Computed properties of Sc2Co9Ga (P4/mmm)

Sc2Co9Ga was built from Sc2Ni9Ga (P4/mmm) by replacing Ni by Co.

How was it computed?
PBEsol: plane-wave DFT (our DFT code), gave the structure
HSE06: hybrid DFT (our DFT code), at the PBEsol geometry
r2SCAN: meta-GGA DFT (VASP), at the PBEsol geometry

Computing times, on virtual CPUs of a shared AMD EPYC server
Method | k-points | One run
PBEsol (our DFT code) | 9×9×3 | 78 s on 1 CPU
r2SCAN (VASP) | 9×9×3 | not given
SCAN+rVV10 (VASP) | 9×9×3 | not given
HSE06 (our DFT code) | 9×9×3 | 97 s on 16 CPUs
PBEsol+DMFT (w2dynamics) | 10×10×4 | not given
One run is the wall time to compute the 12-atom cell from scratch, at fixed geometry with those k-points, plus any analysis of its bands, orbitals and charges, which differs between methods. DMFT's k-points and times are for primitive cells, which can have fewer atoms, and one run covers its bands and all the iterations of its loop.

HSE06 tends to make a metal's bands too wide and its moments too large, so a GGA is often nearer to measurement. The density of states is a broadened average over interpolated bands, and can be 20% or more from the value at the Fermi level itself. Bulk Sc2Co9Ga was computed with parallel spins. At its relaxed geometry under PBEsol, the lower of two antiparallel starts ends within 15 meV per magnetic atom, so the true order is left open.

What does the calculation predict?
Property | PBEsol | HSE06 | r2SCAN
Formation energy (eV/atom) | −0.072 | n/a | n/a
Spin moment per atom (μB) | 0.91 | 1.04 | 0.98
Volume per atom (Å³) | 11.87 | n/a | n/a
Density of states within 0.4 eV of E_F (states/eV per atom) | 1.37 | 0.21 | 0.69

It has no band gap in PBEsol, and the states at the Fermi level are mainly Co d. It has none in HSE06 either. The machine-learned potential PET-OMat-S has no result, as it relaxes the crystal to another structure. Dynamical mean-field theory (PBEsol+DMFT in w2dynamics; U = 7.3 eV and J = 0.88 eV on Co d) describes the paramagnet at 600 K. Such results depend on U and J. The paramagnet is a Fermi liquid. It has a mass enhancement of 2.2 and unscreened d moments of up to 1.0 μB.

Where are the atoms?
The crystal is tetragonal (P4/mmm). Its primitive cell in JSON:
{"lattice_angstrom": [[-3.6595, 0.0, 0.0], [0.0, -3.6595, 0.0], [0.0, 0.0, 10.6341]], "species": ["Sc", "Sc", "Co", "Co", "Co", "Co", "Co", "Co", "Co", "Co", "Co", "Ga"], "fractional": [[0.0, 0.0, 0.329], [0.0, 0.0, 0.671], [0.5, 0.5, 0.0], [0.0, 0.5, 0.5], [0.5, 0.0, 0.5], [0.5, 0.5, 0.3248], [0.5, 0.5, 0.6752], [0.0, 0.5, 0.1535], [0.0, 0.5, 0.8465], [0.5, 0.0, 0.1535], [0.5, 0.0, 0.8465], [0.0, 0.0, 0.0]]}